Crystal record: Co3Pd5Ni2 (P3m1)

The starting structure is that of Co (P6_3/mmc), with 1/2 of the Co replaced by Pd and 1/5 of the Co replaced by Ni in one ordered arrangement.

The geometry is from PBE (VASP, 450 eV cutoff) under symmetry constraints. Values from the machine-learned potential SevenNet-l3i5 follow a separate relaxation.

Computing times, on virtual CPUs of a shared server
Method | k-points | One run
PBE (VASP) | 13×13×2 | 4.1 min on 8 CPUs
SevenNet-l3i5 | n/a | under 1 s on 1 CPU
One run is the wall time to compute the 10-atom cell from scratch, at fixed geometry with those k-points, plus any analysis of its bands, orbitals and charges, which differs between methods.

The density of states is a broadened average over interpolated bands, and can be 20% or more from the value at the Fermi level itself. The spins were started parallel, and another order may lie lower.

The crystal is trigonal (P3m1). Its primitive cell in POSCAR format:
Co3Pd5Ni2
1.0
1.3432 2.3265 0
1.3432 -2.3265 0
0 0 -21.3685
Co Ni Pd
3 2 5
Direct
0.6667 0.3333 0.2518
0.6667 0.3333 0.4527
0 0 0.7417
0 0 0.164
0 0 0.5409
0.6667 0.3333 0.0635
0 0 0.3523
0.6667 0.3333 0.6424
0.6667 0.3333 0.8395
0 0 0.9514

Formation energy (eV/atom): PBE gives 0.074, SevenNet-l3i5 gives 0.073
Spin moment per atom (μB): PBE gives 0.84
Volume per atom (Å³): PBE gives 13.36, SevenNet-l3i5 gives 13.40
Bulk modulus (GPa): SevenNet-l3i5 gives 189
Density of states at E_F (states/eV per atom): PBE gives 1.35

It has no band gap in PBE, and the states at the Fermi level are mainly Pd d, Co d and Ni d.

At 0 K, SevenNet-l3i5 finds no imaginary vibration at the zone centre. In PBE it is unstable against its elements.